Relaxed structures: Al4PAs2Sb

In Al4PAs2Sb, every Al atom was replaced by Ga or In. Each began in the structure of Al4PAs2Sb, and the atoms and the lattice relaxed within its symmetry.

Ga4PAs2Sb (R3m), held on the lattice of Al4PAs2Sb, relaxed in PBEsol (VASP):
{"group": "R3m", "cell": {"a": 4.063, "c": 39.923}, "sites": [["As", "3a", 0, 0, 0.1864], ["As", "3a", 0, 0, 0.935], ["Ga", "3a", 0, 0, 0.2482], ["Ga", "3a", 0, 0, 0.4995], ["Ga", "3a", 0, 0, 0.7556], ["Ga", "3a", 0, 0, 0.9964], ["P", "3a", 0, 0, 0.44], ["Sb", "3a", 0, 0, 0.689]]}
